Hexagonal LaCo2Ga from first principles

This crystal was built from LaPd2Ga (P63/mmc) by replacing Pd by Co.

How was it computed?
r2SCAN: meta-GGA DFT (VASP), gave the structure
PBEsol: plane-wave DFT (VASP), relaxed for itself
PBEsol+SOC: plane-wave DFT (VASP), at the r2SCAN geometry
BEEF-vdW: plane-wave DFT (VASP), relaxed for itself

Computing times, on virtual CPUs of a shared Intel Xeon server
Method | k-points | One run
r2SCAN (VASP) | 9×9×4 | not given
PBEsol (VASP) | 9×9×4 | not given
PBEsol+SOC (VASP) | 9×9×4 | not given
BEEF-vdW (VASP) | 9×9×4 | not given
PBEsol+DMFT (w2dynamics) | 12×12×4 | 8 min on 8 CPUs
One run is the wall time to compute the 8-atom cell from scratch, at fixed geometry with those k-points, plus any analysis of its bands, orbitals and charges, which differs between methods. DMFT's k-points and times are for primitive cells, which can have fewer atoms, and one run covers its bands and all the iterations of its loop.

In a related crystal, the density of states at E_F still moved on a denser k-mesh. r2SCAN tends to overstate a metal's moments. BEEF-vdW is a GGA with nonlocal correlation for dispersion forces, fitted with surface chemistry in mind. The density of states is a broadened average over interpolated bands, and can be 20% or more from the value at the Fermi level itself. Bulk LaCo2Ga was computed with parallel spins. At its relaxed geometry under PBEsol, the lower of two antiparallel starts ends within 15 meV per magnetic atom, so the true order is left open. That test may not hold for r2SCAN, which finds much larger moments.

Where are the atoms?
The crystal is hexagonal, P63/mmc (No. 194), with a = 4.189 Å, c = 10.240 Å. Its sites are Ga 2a (0, 0, 0); Co 4f (2/3, 1/3, 0.0175); La 2c (1/3, 2/3, 1/4).

What does the calculation predict?
Property | r2SCAN | PBEsol | PBEsol+SOC | BEEF-vdW
Formation energy (eV/atom) | −0.275 | −0.304 | n/a | −0.277
Spin moment per atom (μB) | 0.77 | 0.19 | 0.30 | 0.25
Volume per atom (Å³) | 19.46 | 17.79 | n/a | 18.88
Density of states at E_F (states/eV per atom) | 0.69 | 1.06 | 1.33 | 1.18

It has no band gap in r2SCAN, and the states at the Fermi level are mainly Co d. The machine-learned potential SevenNet-0 has no result, as it relaxes the crystal to another structure. Dynamical mean-field theory (PBEsol+DMFT in w2dynamics; U = 7.3 eV and J = 0.88 eV on Co d; no 4f states) describes the paramagnet at 600 K. Such results depend on U and J. The paramagnet is a Fermi liquid. It has a mass enhancement of 1.7 and no large unscreened d moment.